Crystal record: Sc2SbTe (R3m)

The starting structure is a calculated one from the Alexandria database (agm005115047).

How was it computed?
Structure relaxed by r2SCAN in the program VASP. Also run on that structure: the hybrid HSE06 (VASP). Relaxed separately: PBEsol (Quantum ESPRESSO) and the machine-learned potential PET-OMat-S.

Computing times, on virtual CPUs of a shared Intel Xeon server
Method | k-points | One run
r2SCAN (VASP) | 10×10×10 | not given
r2SCAN (GPAW) | 10×10×10 | 6.8 min on 6 CPUs
PBEsol (Quantum ESPRESSO) | 10×10×10 | not given
MS0 (VASP) | 10×10×10 | not given
HSE06 (VASP) | 10×10×10 | not given
HSEsol (VASP) | 10×10×10 | not given
PET-OMat-S | n/a | under 1 s on 1 CPU
One run is the wall time to compute the 4-atom cell from scratch, at fixed geometry with those k-points, plus any analysis of its bands, orbitals and charges, which differs between methods. HSE06 (VASP) takes its exact exchange from every second k-point along each axis. HSEsol (VASP) takes its exact exchange from every second k-point along each axis.

The Fermi velocity is from interpolated bands, which at times puts it 10 to 20% too low. HSE06 tends to make a metal's bands too wide and its moments too large, so a GGA is often nearer to measurement. The density of states is a broadened average over interpolated bands, and can be 20% or more from the value at the Fermi level itself.

What does the calculation predict?
Formation energy (eV/atom): r2SCAN gives −1.188, PBEsol gives −1.072, PET-OMat-S gives −1.013
Volume per atom (Å³): r2SCAN gives 25.87, PBEsol gives 24.71, PET-OMat-S gives 25.92
Bulk modulus (GPa): PET-OMat-S gives 62
Density of states at E_F (states/eV per atom): r2SCAN gives 0.68, HSE06 gives 0.52, PBEsol gives 0.66
Mean Fermi velocity (10⁵ m/s): r2SCAN gives 2.9, HSE06 gives 4.1, PBEsol gives 3.0

It has no band gap in r2SCAN, and the states at the Fermi level are mainly Sc d. It has none in HSE06 or HSEsol either.

What is known of its stability?
At 0 K, PET-OMat-S finds no imaginary vibration in a supercell of 16 atoms.

Where are the atoms?
The crystal is trigonal (R3m). Its primitive cell in extended XYZ format, in Å:
4
Lattice="4.0912 0 0 -2.0456 -3.5431 0 0 2.3621 -7.1381" pbc="T T T"
Sc 2.046 -1.181 -7.131
Sc 0 0 -3.795
Sb 2.046 1.181 -5.417
Te 2.046 -1.181 -1.928